Relaxed structures: Nb4AlC3

In Nb4AlC3, every Al atom was replaced by Ti, V or Zr. Each began in the structure of Nb4AlC3, and the atoms and the lattice relaxed within its symmetry.

Nb4AlC3 (P63/mmc), relaxed in r2SCAN (VASP):
{"group": "P6_3/mmc", "cell": {"a": 3.141, "c": 24.263}, "sites": [["Al", "2c", "1/3", "2/3", 0.25], ["C", "2a", 0, 0, 0], ["C", "4f", "1/3", "2/3", 0.6084], ["Nb", "4e", 0, 0, 0.1571], ["Nb", "4f", "1/3", "2/3", 0.0552]]}

Nb4TiC3 (P63/mmc), relaxed in PBEsol (GPAW):
{"group": "P6_3/mmc", "cell": {"a": 3.104, "c": 24.82}, "sites": [["C", "2a", 0, 0, 0], ["C", "4f", "1/3", "2/3", 0.6057], ["Nb", "4e", 0, 0, 0.1536], ["Nb", "4f", "1/3", "2/3", 0.0531], ["Ti", "2c", "1/3", "2/3", 0.25]]}

Nb4VC3 (P63/mmc), spin-polarized, relaxed in PBEsol (GPAW):
{"group": "P6_3/mmc", "cell": {"a": 3.106, "c": 24.111}, "sites": [["C", "2a", 0, 0, 0], ["C", "4f", "1/3", "2/3", 0.6088], ["Nb", "4e", 0, 0, 0.1583], ["Nb", "4f", "1/3", "2/3", 0.0548], ["V", "2c", "1/3", "2/3", 0.25]]}

Nb4ZrC3 (P63/mmc), relaxed in PBEsol (GPAW):
{"group": "P6_3/mmc", "cell": {"a": 3.12, "c": 25.557}, "sites": [["C", "2a", 0, 0, 0], ["C", "4f", "1/3", "2/3", 0.6024], ["Nb", "4e", 0, 0, 0.1485], ["Nb", "4f", "1/3", "2/3", 0.0516], ["Zr", "2c", "1/3", "2/3", 0.25]]}

Nb4VC3 (P63/mmc), held on the lattice of Nb4AlC3, spin-polarized, relaxed in r2SCAN (VASP):
{"group": "P6_3/mmc", "cell": {"a": 3.141, "c": 24.263}, "sites": [["C", "2a", 0, 0, 0], ["C", "4f", "1/3", "2/3", 0.6084], ["Nb", "4e", 0, 0, 0.1579], ["Nb", "4f", "1/3", "2/3", 0.0548], ["V", "2c", "1/3", "2/3", 0.25]]}

Nb4VC3 (P63/mmc), held on the lattice of Nb4AlC3, spin-polarized, relaxed in PBEsol (GPAW):
{"group": "P6_3/mmc", "cell": {"a": 3.118, "c": 24.12}, "sites": [["C", "2a", 0, 0, 0], ["C", "4f", "1/3", "2/3", 0.6087], ["Nb", "4e", 0, 0, 0.1581], ["Nb", "4f", "1/3", "2/3", 0.0548], ["V", "2c", "1/3", "2/3", 0.25]]}
